Relaxed structures: Ga5Al3As7Sb

In Ga5Al3As7Sb, one Al atom in 6 (site 1 of 3) was replaced by Be, In or Sn. All runs used one cell of 32 atoms, in which the atoms and the lattice relaxed.

Ga5Al3As7Sb (Pm), relaxed in HSE03 (our DFT code):
{"group": "Pm", "cell": {"a": 7.042, "b": 4.065, "c": 13.476, "beta": 100.03}, "sites": [["Al", "1a", 0.0015, 0, 0.0024], ["Al", "1a", 0.2516, 0, 0.7506], ["Al", "1b", 0.4997, 0.5, 0.0018], ["As", "1a", 0.1872, 0, 0.5625], ["As", "1a", 0.4335, 0, 0.3079], ["As", "1a", 0.6875, 0, 0.0625], ["As", "1a", 0.9427, 0, 0.8171], ["As", "1b", 0.187, 0.5, 0.0614], ["As", "1b", 0.4353, 0.5, 0.8153], ["As", "1b", 0.9396, 0.5, 0.3101], ["Ga", "1a", 0.4837, 0, 0.4927], ["Ga", "1a", 0.7504, 0, 0.2499], ["Ga", "1b", 0.0113, 0.5, 0.496], ["Ga", "1b", 0.2489, 0.5, 0.2465], ["Ga", "1b", 0.7528, 0.5, 0.7602], ["Sb", "1b", 0.6875, 0.5, 0.563]]}

Ga5Al3As7Sb (Pm), relaxed in HSE06 (our DFT code):
{"group": "Pm", "cell": {"a": 7.033, "b": 4.06, "c": 13.461, "beta": 100.03}, "sites": [["Al", "1a", 0.0015, 0, 0.0024], ["Al", "1a", 0.2515, 0, 0.7506], ["Al", "1b", 0.4998, 0.5, 0.0018], ["As", "1a", 0.1871, 0, 0.5625], ["As", "1a", 0.4336, 0, 0.3079], ["As", "1a", 0.6875, 0, 0.0626], ["As", "1a", 0.9426, 0, 0.8171], ["As", "1b", 0.187, 0.5, 0.0615], ["As", "1b", 0.4354, 0.5, 0.8153], ["As", "1b", 0.9396, 0.5, 0.3101], ["Ga", "1a", 0.4837, 0, 0.4927], ["Ga", "1a", 0.7504, 0, 0.25], ["Ga", "1b", 0.0113, 0.5, 0.496], ["Ga", "1b", 0.2489, 0.5, 0.2466], ["Ga", "1b", 0.7528, 0.5, 0.7601], ["Sb", "1b", 0.6875, 0.5, 0.563]]}

Ga5Al3As7Sb (Pm), relaxed in LDA (CP2K):
{"group": "Pm", "cell": {"a": 6.963, "b": 4.02, "c": 13.307, "beta": 100.05}, "sites": [["Al", "1a", 0.0012, 0, 0.0026], ["Al", "1a", 0.2516, 0, 0.7504], ["Al", "1b", 0.4999, 0.5, 0.002], ["As", "1a", 0.1869, 0, 0.5622], ["As", "1a", 0.4337, 0, 0.308], ["As", "1a", 0.6875, 0, 0.0627], ["As", "1a", 0.9425, 0, 0.8169], ["As", "1b", 0.1869, 0.5, 0.0613], ["As", "1b", 0.4355, 0.5, 0.8152], ["As", "1b", 0.9396, 0.5, 0.3101], ["Ga", "1a", 0.4842, 0, 0.493], ["Ga", "1a", 0.7505, 0, 0.2503], ["Ga", "1b", 0.0109, 0.5, 0.496], ["Ga", "1b", 0.2491, 0.5, 0.2467], ["Ga", "1b", 0.7527, 0.5, 0.7597], ["Sb", "1b", 0.6875, 0.5, 0.5628]]}

Be substituting for Al (site 1 of 3) in Ga5Al3As7Sb (Pm), 1 in 6, relaxed in r2SCAN (our DFT code):
32
Lattice="-7.0079 3.9956 -0.0139 -7.0079 -3.9956 -0.0139 4.6982 0 13.2087" pbc="T T T"
Al -3.53 -1.966 0.066
Al -6.973 0 0.063
Be 0 0 0.055
Al -3.53 1.966 0.066
As -5.896 -2.102 0.736
As -5.896 2.102 0.736
As -9.339 0 0.796
As -2.216 0 0.763
Ga -5.849 -2 3.152
Ga -9.329 0 3.246
Ga -2.318 0 3.205
Ga -5.849 2 3.152
As -11.687 0 4.013
As -4.673 0 4.012
As -8.143 -2.004 4.06
As -8.143 2.004 4.06
Ga -4.792 0 6.432
Ga 2.214 0 6.446
Ga -8.066 -1.995 6.489
Ga -8.066 1.995 6.489
As -7 0 7.438
As 0.008 0 7.44
Sb -3.47 -2.003 7.474
Sb -3.47 2.003 7.474
Al 0.032 0 9.943
Al -7.012 0 9.954
Ga -3.473 -2.038 10.107
Ga -3.473 2.038 10.107
As -5.833 -1.996 10.776
As -2.289 0 10.801
As -5.833 1.996 10.776
As -9.283 0 10.939

Be substituting for Al (site 1 of 3) in Ga5Al3As7Sb (Pm), 1 in 6, relaxed in PBEsol (our DFT code):
32
Lattice="-6.9974 3.9859 -0.0149 -6.9974 -3.9859 -0.0149 4.693 0 13.1812" pbc="T T T"
Al -3.528 -1.958 0.068
Al -6.96 0 0.064
Be -0.004 0 0.058
Al -3.528 1.958 0.068
As -5.894 -2.111 0.726
As -5.894 2.111 0.726
As -9.325 0 0.791
As -2.198 0 0.756
Ga -5.839 -1.995 3.142
Ga -5.839 1.995 3.142
Ga -9.314 0 3.238
Ga -2.314 0 3.196
As -8.128 -1.999 4.048
As -11.668 0 4
As -4.663 0 3.998
As -8.128 1.999 4.048
Ga -4.781 0 6.419
Ga 2.212 0 6.433
Ga -8.054 -1.99 6.473
Ga -8.054 1.99 6.473
As -6.99 0 7.422
As 0.007 0 7.424
Sb -3.463 -1.999 7.463
Sb -3.463 1.999 7.463
Al -7.005 0 9.932
Al 0.032 0 9.921
Ga -3.465 -2.036 10.087
Ga -3.465 2.036 10.087
As -5.82 -1.99 10.754
As -2.285 0 10.777
As -5.82 1.99 10.754
As -9.268 0 10.933

Be substituting for Al (site 1 of 3) in Ga5Al3As7Sb (Pm), 1 in 6, relaxed in HSE06 (our DFT code):
32
Lattice="-6.9977 4.0114 -0.0071 -6.9977 -4.0114 -0.0071 4.6784 0 13.2408" pbc="T T T"
Be 0.003 0 0.049
Al -3.525 -1.973 0.066
Al -6.957 0 0.068
Al -3.525 1.973 0.066
As -5.893 -2.114 0.741
As -5.893 2.114 0.741
As -9.328 0 0.803
As -2.21 0 0.763
Ga -5.841 -2.009 3.164
Ga -2.317 0 3.211
Ga -5.841 2.009 3.164
Ga -9.318 0 3.259
As -11.677 0 4.037
As -4.674 0 4.027
As -8.138 -2.012 4.08
As -8.138 2.012 4.08
Ga -8.059 -2.004 6.515
Ga -4.783 0 6.454
Ga 2.214 0 6.463
Ga -8.059 2.004 6.515
Sb -3.476 -2.01 7.505
As -7 0 7.471
As 0 0 7.467
Sb -3.476 2.01 7.505
Al -7.013 0 9.99
Al 0.022 0 9.973
Ga -3.475 -2.046 10.14
Ga -3.475 2.046 10.14
As -5.839 -2.003 10.813
As -2.296 0 10.837
As -5.839 2.003 10.813
As -9.28 0 10.985

In substituting for Al (site 1 of 3) in Ga5Al3As7Sb (Pm), 1 in 6, relaxed in r2SCAN (our DFT code):
32
Lattice="-7.0552 4.0719 -0.0011 -7.0552 -4.0719 -0.0011 4.7057 0 13.2862" pbc="T T T"
Al -3.53 -2.036 0.028
Al -7.053 0 0.034
In 0.006 0 0.028
Al -3.53 2.036 0.028
As -9.406 0 0.834
As -5.826 -1.945 0.866
As -2.451 0 0.886
As -5.826 1.945 0.866
Ga -5.871 -2.024 3.303
Ga -9.404 0 3.324
Ga -5.871 2.024 3.303
Ga -2.362 0 3.353
As -8.209 -2.036 4.121
As -11.775 0 4.091
As -4.72 0 4.123
As -8.209 2.036 4.121
Ga -4.806 0 6.545
Ga 2.253 0 6.545
Ga -8.14 -2.037 6.586
Ga -8.14 2.037 6.586
Sb -3.532 -2.029 7.458
As -7.052 0 7.456
As -0.001 0 7.47
Sb -3.532 2.029 7.458
Al -7.029 0 9.944
Al 0.012 0 9.971
Ga -3.541 -2.02 10.065
Ga -3.541 2.02 10.065
As -9.385 0 10.71
As -5.898 -2.035 10.831
As -5.898 2.035 10.831
As -2.328 0 10.853

In substituting for Al (site 1 of 3) in Ga5Al3As7Sb (Pm), 1 in 6, relaxed in PBEsol (our DFT code):
32
Lattice="-7.0446 4.0657 -0.0017 -7.0446 -4.0657 -0.0017 4.6997 0 13.2615" pbc="T T T"
Al -3.523 -2.034 0.027
Al -7.045 0 0.031
In 0.007 0 0.025
Al -3.523 2.034 0.027
As -9.392 0 0.836
As -5.819 -1.944 0.864
As -2.444 0 0.887
As -5.819 1.944 0.864
Ga -5.861 -2.022 3.298
Ga -9.389 0 3.32
Ga -2.356 0 3.35
Ga -5.861 2.022 3.298
As -8.196 -2.032 4.114
As -11.756 0 4.082
As -4.711 0 4.112
As -8.196 2.032 4.114
Ga -4.799 0 6.532
Ga 2.25 0 6.534
Ga -8.128 -2.034 6.573
Ga -8.128 2.034 6.573
Sb -3.526 -2.026 7.444
As -7.044 0 7.441
Sb -3.526 2.026 7.444
As -0.002 0 7.454
Al -7.017 0 9.925
Ga -3.535 -2.016 10.046
Al 0.012 0 9.95
Ga -3.535 2.016 10.046
As -9.373 0 10.687
As -5.887 -2.032 10.808
As -2.325 0 10.828
As -5.887 2.032 10.808

In substituting for Al (site 1 of 3) in Ga5Al3As7Sb (Pm), 1 in 6, relaxed in HSE03 (our DFT code):
32
Lattice="-7.0744 4.0834 -0.0013 -7.0744 -4.0834 -0.0013 4.7187 0 13.3342" pbc="T T T"
Al -3.54 -2.041 0.024
Al -7.071 0 0.03
In 0.007 0 0.028
Al -3.54 2.041 0.024
As -9.432 0 0.832
As -5.843 -1.952 0.867
As -2.456 0 0.883
As -5.843 1.952 0.867
Ga -5.887 -2.03 3.314
Ga -9.429 0 3.332
Ga -5.887 2.03 3.314
Ga -2.368 0 3.361
As -8.232 -2.042 4.136
As -11.807 0 4.105
As -4.733 0 4.138
As -8.232 2.042 4.136
Ga -8.163 -2.043 6.612
Ga -4.818 0 6.572
Ga 2.261 0 6.571
Ga -8.163 2.043 6.612
Sb -3.541 -2.035 7.488
As -7.072 0 7.487
As 0 0 7.5
Sb -3.541 2.035 7.488
Al -7.049 0 9.982
Al 0.012 0 10.008
Ga -3.549 -2.027 10.104
Ga -3.549 2.027 10.104
As -9.408 0 10.754
As -5.915 -2.041 10.869
As -2.332 0 10.893
As -5.915 2.041 10.869

In substituting for Al (site 1 of 3) in Ga5Al3As7Sb (Pm), 1 in 6, relaxed in HSE06 (our DFT code):
32
Lattice="-7.0649 4.0781 -0.0011 -7.0649 -4.0781 -0.0011 4.7119 0 13.3193" pbc="T T T"
Al -3.535 -2.039 0.024
Al -7.061 0 0.03
In 0.007 0 0.028
Al -3.535 2.039 0.024
As -9.419 0 0.833
As -5.835 -1.95 0.866
As -2.452 0 0.883
As -5.835 1.95 0.866
Ga -5.879 -2.027 3.311
Ga -9.416 0 3.329
Ga -5.879 2.027 3.311
Ga -2.365 0 3.358
As -8.221 -2.039 4.132
As -11.791 0 4.101
As -4.727 0 4.134
As -8.221 2.039 4.132
Ga -8.152 -2.04 6.604
Ga -4.812 0 6.564
Ga 2.258 0 6.563
Ga -8.152 2.04 6.604
Sb -3.537 -2.032 7.48
As -7.063 0 7.478
As -0.001 0 7.491
Sb -3.537 2.032 7.48
Al -7.04 0 9.97
Al 0.011 0 9.997
Ga -3.544 -2.024 10.092
Ga -3.544 2.024 10.092
As -9.397 0 10.743
As -5.907 -2.038 10.857
As -2.33 0 10.88
As -5.907 2.038 10.857

Sn substituting for Al (site 1 of 3) in Ga5Al3As7Sb (Pm), 1 in 6, relaxed in r2SCAN (our DFT code):
32
Lattice="-7.0695 4.1058 -0.0084 -7.0695 -4.1058 -0.0084 4.7289 0 13.2722" pbc="T T T"
Sn -14.08 0 0.038
Al -7.098 0 -0.008
As -9.437 0 0.825
As -5.815 -1.904 0.872
As -2.458 0 0.879
As -5.815 1.904 0.872
Ga -5.881 -2.039 3.335
Ga -9.423 0 3.331
Ga -5.881 2.039 3.335
Ga -2.352 0 3.384
As -8.231 -2.047 4.099
As -11.799 0 4.062
As -4.724 0 4.11
As -8.231 2.047 4.099
Ga 2.262 0 6.538
Ga -8.142 -2.051 6.57
Ga -4.797 0 6.55
Ga -8.142 2.051 6.57
Sb -3.53 -2.056 7.44
As -7.065 0 7.435
As -0.001 0 7.445
Sb -3.53 2.056 7.44
Al -7.033 0 9.917
Al 0.013 0 9.938
Ga -3.549 -2.024 10.053
Ga -3.549 2.024 10.053
As -9.41 0 10.686
As -5.919 -2.053 10.79
As -2.325 0 10.815
As -5.919 2.053 10.79
Al -5.854 -2.044 13.257
Al -5.854 2.044 13.257

Sn substituting for Al (site 1 of 3) in Ga5Al3As7Sb (Pm), 1 in 6, relaxed in PBEsol (our DFT code):
32
Lattice="-7.0581 4.0991 -0.0112 -7.0581 -4.0991 -0.0112 4.7266 0 13.2543" pbc="T T T"
Sn -14.064 0 0.029
As -9.42 0 0.828
As -5.804 -1.905 0.871
As -2.459 0 0.883
As -5.804 1.905 0.871
Ga -5.871 -2.039 3.331
Ga -9.405 0 3.328
Ga -5.871 2.039 3.331
Ga -2.345 0 3.382
As -8.218 -2.043 4.091
As -11.776 0 4.054
As -4.715 0 4.1
As -8.218 2.043 4.091
Ga -4.786 0 6.54
Ga 2.261 0 6.531
Ga -8.126 -2.048 6.557
Ga -8.126 2.048 6.557
Sb -3.52 -2.054 7.429
As -7.054 0 7.42
As -0.001 0 7.431
Sb -3.52 2.054 7.429
Al -7.015 0 9.898
Al 0.019 0 9.919
Ga -3.538 -2.02 10.038
Ga -3.538 2.02 10.038
As -9.392 0 10.66
As -5.903 -2.051 10.768
As -2.317 0 10.791
As -5.903 2.051 10.768
Al -5.836 -2.036 13.231
Al -2.362 0 13.239
Al -5.836 2.036 13.231

Sn substituting for Al (site 1 of 3) in Ga5Al3As7Sb (Pm), 1 in 6, relaxed in HSE06 (our DFT code):
32
Lattice="-7.0885 4.101 0.0021 -7.0885 -4.101 0.0021 4.7219 0 13.2944" pbc="T T T"
Al -7.102 0 0.003
Sn 0.013 0 0.087
As -9.452 0 0.829
As -5.824 -1.908 0.872
As -2.523 0 0.886
As -5.824 1.908 0.872
Ga -5.9 -2.036 3.334
Ga -9.45 0 3.335
Ga -5.9 2.036 3.334
Ga -2.38 0 3.381
As -8.256 -2.048 4.118
As -11.831 0 4.089
As -4.747 0 4.137
As -8.256 2.048 4.118
Ga 2.263 0 6.55
Ga -8.177 -2.051 6.596
Ga -4.829 0 6.581
Ga -8.177 2.051 6.596
Sb -3.545 -2.052 7.467
As -7.099 0 7.47
As -0.004 0 7.464
Sb -3.545 2.052 7.467
Al -7.065 0 9.957
Al 0.005 0 9.963
Ga -3.562 -2.03 10.084
Ga -3.562 2.03 10.084
As -9.433 0 10.747
As -5.938 -2.051 10.821
As -2.338 0 10.843
As -5.938 2.051 10.821
Al -5.903 -2.037 13.291
Al -5.903 2.037 13.291

Sn substituting for Al (site 1 of 3) in Ga5Al3As7Sb (Pm), 1 in 6, relaxed in LDA (CP2K):
32
Lattice="-7.0068 4.0698 -0.0105 -7.0068 -4.0698 -0.0105 4.6911 0 13.1525" pbc="T T T"
Sn -13.967 0 0.027
As -9.349 0 0.819
As -5.766 -1.9 0.858
As -2.44 0 0.872
As -5.766 1.9 0.858
Ga -5.829 -2.026 3.305
Ga -9.336 0 3.303
Ga -5.829 2.026 3.305
Ga -2.327 0 3.355
As -11.69 0 4.027
As -8.158 -2.029 4.062
As -4.682 0 4.066
As -8.158 2.029 4.062
Ga -8.072 -2.033 6.511
Ga -4.75 0 6.492
Ga 2.247 0 6.485
Ga -8.072 2.033 6.511
Sb -3.496 -2.04 7.372
As -7.005 0 7.367
As -0.001 0 7.377
Sb -3.496 2.04 7.372
Al -6.964 0 9.827
Al 0.019 0 9.844
Ga -3.512 -2.006 9.959
Ga -3.512 2.006 9.959
As -9.321 0 10.588
As -5.862 -2.036 10.686
As -2.298 0 10.71
As -5.862 2.036 10.686
Al -5.795 -2.02 13.129
Al -2.344 0 13.137
Al -5.795 2.02 13.129
